Relaxed structures: TiMoC

Films of TiMoC with (11-20) faces were cut to different thicknesses. Each has the bulk's composition, and bare surfaces. The in-plane lattice was held at the bulk's, and all atoms relaxed.

The (11-20) surface of TiMoC (P3m1), 4.5 Å film, relaxed in PBEsol (GPAW):
9
Lattice="4.7751 0 0 0 5.1744 0 0 0 15.9875" pbc="T T F"
C 4.743 2.579 6.51
Ti 1.174 4.215 6.556
Mo 3.569 0.993 6.757
Ti 1.251 1.72 7.994
Mo 3.574 3.47 7.994
C 0.08 5.108 7.994
Mo 3.569 0.993 9.23
Ti 1.174 4.215 9.432
C 4.743 2.579 9.478

The (11-20) surface of TiMoC (P3m1), 6.0 Å film, relaxed in PBEsol (GPAW):
12
Lattice="4.7751 0 0 0 5.1744 0 0 0 17.4813" pbc="T T F"
C 4.736 2.565 6.494
Ti 1.168 4.233 6.549
Mo 3.579 0.985 6.685
Ti 1.232 1.709 7.976
Mo 3.594 3.462 7.977
C 0.017 5.156 7.983
Mo 3.594 0.875 9.504
C 0.017 2.569 9.499
Ti 1.232 4.296 9.506
Mo 3.579 3.572 10.796
Ti 1.168 1.646 10.932
C 4.736 5.152 10.988

The (11-20) surface of TiMoC (P3m1), 7.5 Å film, relaxed in PBEsol (GPAW):
15
Lattice="4.7751 0 0 0 5.1744 0 0 0 18.975" pbc="T T F"
C 4.726 2.56 6.524
Ti 1.136 4.246 6.541
Mo 3.582 0.948 6.66
Ti 1.261 1.71 7.952
Mo 3.576 3.469 7.973
C 0.021 5.168 7.98
Mo 3.614 0.885 9.488
C 0.019 2.586 9.488
Ti 1.189 4.309 9.488
Ti 1.261 1.71 11.023
Mo 3.576 3.469 11.002
C 0.021 5.168 10.995
Mo 3.582 0.948 12.315
Ti 1.136 4.246 12.434
C 4.726 2.56 12.451
